Crystal record: Dy2Cr15Si2 (R-3m)

The starting structure is that of Ce2Co15Al2 (R-3m), with Ce replaced by Dy, Co replaced by Cr, and Al replaced by Si.

Method
VASP relaxed the atoms and the lattice in PBE, with PBE PAW potentials (Si, Cr_pv, Dy_3), a 520 eV cutoff, Gaussian smearing of 0.1 eV and 4×4×4 k-points along the computed cell's own vectors. The spins are collinear and spin–orbit coupling is left out, so no moment has an orbital part. An atom's moment is the part within a sphere round it, so the atoms' moments needn't add up to the cell's.

Computing times, on virtual CPUs of a shared server
Method | k-points | Work | Runs | Total CPU time
PBE (VASP) | 4×4×4 | 1 cell of 19 atoms, relaxed | 3 | 91 min
A total includes any relaxation, mostly from another method's geometry, and further runs for band edges, spin states, other properties or references, whose cells and meshes can differ.

The 4f electrons of Dy are frozen in the core, as in Dy³⁺, so no computed moment includes theirs. By Hund's rules the free ion has 10 μB, from spin and orbit together, and a crystal's field can lower that. The PBE formation energy is against the pure elements, each relaxed by the same method, and has no fitted corrections. In a test on known compounds, such values lay typically 0.05 eV per atom from measured enthalpies, and over 0.18 in one case of ten.

Structure
The crystal is trigonal, R-3m (No. 166, hexagonal axes), with a = 8.279 Å, c = 13.035 Å. These and the sites are of the conventional cell, and the computed one has 19 atoms.

Element | Site | Position | Spin moment in PBE, without the 4f electrons of Dy (μB)
Si | 6c | 0, 0, 0.0998 | 0.00
Cr | 18f | 0, 0.2898, 0 | 0.00
Cr | 18h | 0.0032, 0.5016, 0.1606 | 0.00
Cr | 9d | 0, 1/2, 1/2 | 0.00
Dy | 6c | 0, 0, 0.3380 | 0.00

Results
Property | Method and value
Net spin moment of the 19-atom cell, without the 4f electrons of Dy | PBE gives 0.00 μB
Formation energy | PBE gives 0.122 eV/atom
Volume | PBE gives 13.58 Å³ per atom

In PBE the state given has no atom with a moment of 0.1 μB or more, and no gap or one of under 0.1 eV. Its spins started with sizes of 3 μB on Cr. The crystal was relaxed from a start with parallel spins. No antiparallel start was tried, and one might keep its moments. The relaxation kept the symmetry of the atoms and their starting spins. Any distortions of under 0.02 Å were then averaged out.

As the formation energy is positive, the crystal is unstable against its elements in this method.